Relaxed structures: WIrO4

A uniaxial stress strained WIrO4 along [100]. Positive strain is tensile. Indices refer to the conventional cell of the ordered crystal (Pmmm). On the tetragonal axes of the simpler crystal in which W and Ir aren't told apart, [100] is of the type <001>. The atoms and the rest of the lattice relaxed, so that the only stress is the imposed one.

WIrO4 (Pmmm), -1% uniaxial strain along [100], relaxed in PBE (VASP):
{"group": "Pmmm", "cell": {"a": 2.995, "b": 6.715, "c": 6.751}, "sites": [["Ir", "1f", 0.5, 0.5, 0], ["Ir", "1g", 0, 0.5, 0.5], ["O", "2m", 0, 0.2903, 0], ["O", "2n", 0, 0.2001, 0.5], ["O", "2s", 0.5, 0, 0.2094], ["O", "2t", 0.5, 0.5, 0.3002], ["W", "1a", 0, 0, 0], ["W", "1d", 0.5, 0, 0.5]]}

WIrO4 (Pmmm), -0.5% uniaxial strain along [100], relaxed in PBE (VASP):
{"group": "Pmmm", "cell": {"a": 3.011, "b": 6.701, "c": 6.737}, "sites": [["Ir", "1f", 0.5, 0.5, 0], ["Ir", "1g", 0, 0.5, 0.5], ["O", "2m", 0, 0.2908, 0], ["O", "2n", 0, 0.1995, 0.5], ["O", "2s", 0.5, 0, 0.2088], ["O", "2t", 0.5, 0.5, 0.3008], ["W", "1a", 0, 0, 0], ["W", "1d", 0.5, 0, 0.5]]}

WIrO4 (Pmmm), +0.5% uniaxial strain along [100], relaxed in PBE (VASP):
{"group": "Pmmm", "cell": {"a": 3.041, "b": 6.675, "c": 6.709}, "sites": [["Ir", "1f", 0.5, 0.5, 0], ["Ir", "1g", 0, 0.5, 0.5], ["O", "2m", 0, 0.2919, 0], ["O", "2n", 0, 0.1983, 0.5], ["O", "2s", 0.5, 0, 0.2074], ["O", "2t", 0.5, 0.5, 0.302], ["W", "1a", 0, 0, 0], ["W", "1d", 0.5, 0, 0.5]]}

WIrO4 (Pmmm), +1% uniaxial strain along [100], relaxed in PBE (VASP):
{"group": "Pmmm", "cell": {"a": 3.056, "b": 6.662, "c": 6.695}, "sites": [["Ir", "1f", 0.5, 0.5, 0], ["Ir", "1g", 0, 0.5, 0.5], ["O", "2m", 0, 0.2925, 0], ["O", "2n", 0, 0.1977, 0.5], ["O", "2s", 0.5, 0, 0.2068], ["O", "2t", 0.5, 0.5, 0.3025], ["W", "1a", 0, 0, 0], ["W", "1d", 0.5, 0, 0.5]]}

WIrO4 (Pmmm), +1% uniaxial strain along [100], other dimensions held, relaxed in PBE (VASP):
{"group": "Pmmm", "cell": {"a": 3.056, "b": 6.688, "c": 6.723}, "sites": [["Ir", "1f", 0.5, 0.5, 0], ["Ir", "1g", 0, 0.5, 0.5], ["O", "2m", 0, 0.292, 0], ["O", "2n", 0, 0.1978, 0.5], ["O", "2s", 0.5, 0, 0.2071], ["O", "2t", 0.5, 0.5, 0.3025], ["W", "1a", 0, 0, 0], ["W", "1d", 0.5, 0, 0.5]]}
